Relaxed structures: KBr

A uniaxial stress strained KBr along [111]. Positive strain is tensile. The atoms and the rest of the lattice relaxed, so that the only stress is the imposed one.

KBr (Fm-3m), relaxed in r2SCAN (GPAW):
{"group": "Fm-3m", "cell": {"a": 6.586}, "sites": [["Br", "4b", 0, 0, 0.5], ["K", "4a", 0, 0, 0]]}

KBr (Fm-3m), -3% uniaxial strain along [111], relaxed in PBEsol (VASP):
{"group": "R-3m", "cell": {"a": 4.687, "c": 11.015}, "sites": [["Br", "3b", 0, 0, 0.5], ["K", "3a", 0, 0, 0]]}

KBr (Fm-3m), -3% uniaxial strain along [111], relaxed in r2SCAN (GPAW):
{"group": "R-3m", "cell": {"a": 4.708, "c": 11.066}, "sites": [["Br", "3b", 0, 0, 0.5], ["K", "3a", 0, 0, 0]]}

KBr (Fm-3m), -1.5% uniaxial strain along [111], relaxed in PBEsol (VASP):
{"group": "R-3m", "cell": {"a": 4.661, "c": 11.185}, "sites": [["Br", "3b", 0, 0, 0.5], ["K", "3a", 0, 0, 0]]}

KBr (Fm-3m), -1.5% uniaxial strain along [111], relaxed in r2SCAN (GPAW):
{"group": "R-3m", "cell": {"a": 4.682, "c": 11.237}, "sites": [["Br", "3b", 0, 0, 0.5], ["K", "3a", 0, 0, 0]]}

KBr (Fm-3m), +1.5% uniaxial strain along [111], relaxed in PBEsol (VASP):
{"group": "R-3m", "cell": {"a": 4.612, "c": 11.526}, "sites": [["Br", "3b", 0, 0, 0.5], ["K", "3a", 0, 0, 0]]}

KBr (Fm-3m), +1.5% uniaxial strain along [111], relaxed in r2SCAN (GPAW):
{"group": "R-3m", "cell": {"a": 4.633, "c": 11.579}, "sites": [["Br", "3b", 0, 0, 0.5], ["K", "3a", 0, 0, 0]]}

KBr (Fm-3m), +3% uniaxial strain along [111], relaxed in PBEsol (VASP):
{"group": "R-3m", "cell": {"a": 4.588, "c": 11.696}, "sites": [["Br", "3b", 0, 0, 0.5], ["K", "3a", 0, 0, 0]]}

KBr (Fm-3m), +3% uniaxial strain along [111], relaxed in r2SCAN (GPAW):
{"group": "R-3m", "cell": {"a": 4.609, "c": 11.751}, "sites": [["Br", "3b", 0, 0, 0.5], ["K", "3a", 0, 0, 0]]}

KBr (Fm-3m), +3% uniaxial strain along [111], other dimensions held, relaxed in PBEsol (VASP):
{"group": "R-3m", "cell": {"a": 4.636, "c": 11.696}, "sites": [["Br", "3b", 0, 0, 0.5], ["K", "3a", 0, 0, 0]]}

KBr (Fm-3m), +3% uniaxial strain along [111], other dimensions held, relaxed in r2SCAN (GPAW):
{"group": "R-3m", "cell": {"a": 4.657, "c": 11.751}, "sites": [["Br", "3b", 0, 0, 0.5], ["K", "3a", 0, 0, 0]]}
